Trigonal Nb4Al3Mo2 from first principles

This crystal was modelled from Nb4W3Mo2 (P-3m1) by replacing W by Al.

We optimised the atoms and lattice with plane-wave r2SCAN in our DFT code, keeping the symmetry. For comparison we relaxed it with the hybrid HSE06 (our DFT code), PBEsol (our DFT code) and the machine-learned potential MACE-MPA-0.

Computing times, on virtual CPUs of a shared AMD EPYC server
Method | k-points | One run
r2SCAN (our DFT code) | 9×9×4 | 38 s on 1 CPU
PBEsol (our DFT code) | 9×9×4 | 20 s on 1 CPU
MS1 (VASP) | 9×9×4 | not given
r2SCAN+SOC (our DFT code) | 9×9×4 | 45 s on 2 CPUs
HSE06 (our DFT code) | 9×9×4 | 39 s on 6 CPUs
MACE-MPA-0 | n/a | under 1 s on 1 CPU
One run is the wall time to compute the 9-atom cell from scratch, at fixed geometry with those k-points, plus any analysis of its bands, orbitals and charges, which differs between methods.

r2SCAN: This metal's shear constants change too much with the k-mesh or smearing to give. HSE06 tends to make a metal's bands too wide and its moments too large, so a GGA is often nearer to measurement. The density of states is a broadened average over interpolated bands, and can be 20% or more from the value at the Fermi level itself.

Property | Method and value
Formation energy (eV/atom) | r2SCAN gives −0.150, HSE06 gives −0.168, PBEsol gives −0.098, MACE-MPA-0 gives −0.135
Volume per atom (Å³) | r2SCAN gives 16.60, HSE06 gives 16.45, PBEsol gives 16.27, MACE-MPA-0 gives 16.36
Bulk modulus (GPa) | r2SCAN gives 177, MACE-MPA-0 gives 195
Density of states at E_F (states/eV per atom) | r2SCAN gives 0.75, HSE06 gives 0.59, PBEsol gives 0.80
Highest phonon at Γ (cm⁻¹) | HSE06 gives 324, PBEsol gives 329, MACE-MPA-0 gives 343

It has no band gap in r2SCAN, and the states at the Fermi level are mainly Nb d. It has none in HSE06 either.

At 0 K, PBEsol finds almost no stiffness against one strain.

data_Nb4Al3Mo2
_symmetry_space_group_name_H-M 'P-3m1'
_symmetry_Int_Tables_number 164
_cell_length_a 4.549
_cell_length_b 4.549
_cell_length_c 8.334
_cell_angle_alpha 90
_cell_angle_beta 90
_cell_angle_gamma 120
loop_
_atom_site_label
_atom_site_fract_x
_atom_site_fract_y
_atom_site_fract_z
Nb1 0 0 0.3327
Nb2 0.3333 0.6667 0.116
Mo1 0.6667 0.3333 0.2173
Al1 0 0 0
Al2 0.3333 0.6667 0.4552